Relaxed structures: MnAu14Ge

One point defect at a time was put into MnAu14Ge: Mn-on-Au antisite (site 6 of 7); Au interstitial. The perfect cell has 32 atoms. Its lattice was held, and the atoms relaxed.

A neutral Mn-on-Au antisite (site 6 of 7) in MnAu14Ge (Amm2), 32-atom cell, spin-polarized, relaxed in r2SCAN:
32
Lattice="0 -5.8619 0 9.3875 0 0 0 0 10.1614" pbc="T T T"
Mn 0 -0.02 0.03
Au 4.694 -4.411 0.917
Au 4.694 -1.471 0.906
Au 2.313 -0.011 1.734
Au 7.074 -0.011 1.734
Au 2.377 -2.94 1.762
Au 7.011 -2.94 1.762
Au 0 -4.395 2.532
Au 0 -1.503 2.503
Au 4.694 -5.859 3.504
Au 4.694 -2.943 3.519
Au 2.318 -4.393 4.324
Au 7.069 -4.393 4.324
Au 2.254 -1.479 4.31
Au 7.133 -1.479 4.31
Mn 0 -2.97 5.113
Ge 0 -0.027 5.053
Mn 4.694 -4.377 5.985
Au 4.694 -1.471 5.987
Au 2.422 -5.813 6.824
Au 6.965 -5.813 6.824
Au 2.344 -2.928 6.813
Au 7.043 -2.928 6.813
Au 0 -4.39 7.601
Au 0 -1.416 7.556
Au 4.694 -5.845 8.535
Au 4.694 -2.956 8.501
Au 2.264 -4.402 9.407
Au 7.123 -4.402 9.407
Au 2.286 -1.45 9.369
Au 7.102 -1.45 9.369
Ge 0 -2.907 10.056

A neutral Mn-on-Au antisite (site 6 of 7) in MnAu14Ge (Amm2), 32-atom cell, spin-polarized, relaxed in PBEsol:
32
Lattice="0 -5.8146 0 9.3596 0 0 0 0 9.9383" pbc="T T T"
Mn 0 -0.032 0.01
Au 4.68 -4.372 0.911
Au 4.68 -1.451 0.9
Au 2.361 -2.91 1.712
Au 6.998 -2.91 1.712
Au 2.301 -0.006 1.695
Au 7.059 -0.006 1.695
Au 0 -4.354 2.467
Au 0 -1.478 2.464
Au 4.68 -5.805 3.438
Au 4.68 -2.916 3.442
Au 2.318 -4.352 4.219
Au 7.041 -4.352 4.219
Au 2.261 -1.464 4.211
Au 7.098 -1.464 4.211
Ge 0 -0.008 4.935
Mn 0 -2.942 4.983
Mn 4.68 -4.344 5.869
Au 4.68 -1.462 5.875
Au 2.4 -5.778 6.667
Au 6.96 -5.778 6.667
Au 2.33 -2.913 6.661
Au 7.029 -2.913 6.661
Au 0 -4.361 7.437
Au 0 -1.423 7.392
Au 4.68 -5.795 8.347
Au 4.68 -2.932 8.329
Au 2.266 -4.371 9.189
Au 7.094 -4.371 9.189
Au 2.287 -1.441 9.158
Au 7.073 -1.441 9.158
Ge 0 -2.891 9.885

A neutral Au interstitial in MnAu14Ge (Amm2), 32-atom cell, spin-polarized, relaxed in r2SCAN:
33
Lattice="0 -5.8619 0 9.3875 0 0 0 0 10.1614" pbc="T T T"
Au 0.128 -3.201 0.215
Mn 0.171 -0.067 0.217
Au 4.927 -4.467 1.117
Au 4.953 -1.528 1.084
Au 2.662 -2.93 1.753
Au 2.592 -0.065 1.821
Au 7.259 -0.087 1.905
Au 7.235 -3.047 2.042
Au 0.281 -1.567 2.468
Au 0.475 -4.301 2.611
Au 4.682 -2.995 3.625
Au 4.738 -0.105 3.645
Ge 8.775 -5.819 4.105
Au 2.342 -1.62 4.42
Au 2.457 -4.539 4.532
Au 6.856 -4.384 4.597
Au 6.967 -1.631 4.552
Mn 0.034 -3.566 5.303
Au 0.142 -1.054 6.084
Au 4.685 -1.515 6.225
Au 4.707 -4.36 6.303
Au 2.502 -5.859 7.018
Au 2.277 -2.973 6.974
Au 7.031 -0.052 7.026
Au 7.223 -2.984 7.082
Au 0.082 -4.616 7.866
Ge 0.096 -1.828 8.352
Au 4.824 -2.956 8.76
Au 4.826 -0.052 8.76
Au 2.498 -4.471 9.518
Au 2.456 -1.478 9.468
Au 7.177 -4.504 9.577
Au 7.219 -1.512 9.58

A neutral Au interstitial in MnAu14Ge (Amm2), 32-atom cell, spin-polarized, relaxed in PBEsol:
33
Lattice="0 -5.8146 0 9.3596 0 0 0 0 9.9383" pbc="T T T"
Au 0.148 -3.097 0.119
Mn 0.166 -5.787 0.296
Au 4.888 -4.436 1.085
Au 4.894 -1.506 1.088
Au 2.621 -2.93 1.742
Au 2.547 -0.063 1.799
Au 7.195 -3.007 1.949
Au 7.218 -0.063 1.905
Au 0.245 -1.563 2.44
Au 0.388 -4.266 2.495
Au 4.688 -2.967 3.551
Au 4.731 -0.097 3.584
Ge 8.809 -5.766 4.101
Au 2.363 -1.597 4.301
Au 2.437 -4.488 4.371
Au 6.979 -1.615 4.428
Au 6.855 -4.345 4.467
Mn 0.053 -3.671 5.197
Au 0.168 -1.267 5.936
Au 4.697 -4.378 6.137
Au 4.7 -1.535 6.093
Au 2.289 -2.982 6.82
Au 2.473 -0.04 6.812
Au 7.23 -2.97 6.925
Au 7.056 -0.068 6.854
Au 0.098 -4.586 7.683
Ge 0.068 -1.415 8.285
Au 4.812 -2.957 8.555
Au 4.815 -0.065 8.554
Au 2.49 -4.445 9.291
Au 2.476 -1.486 9.272
Au 7.167 -4.465 9.364
Au 7.143 -1.514 9.403
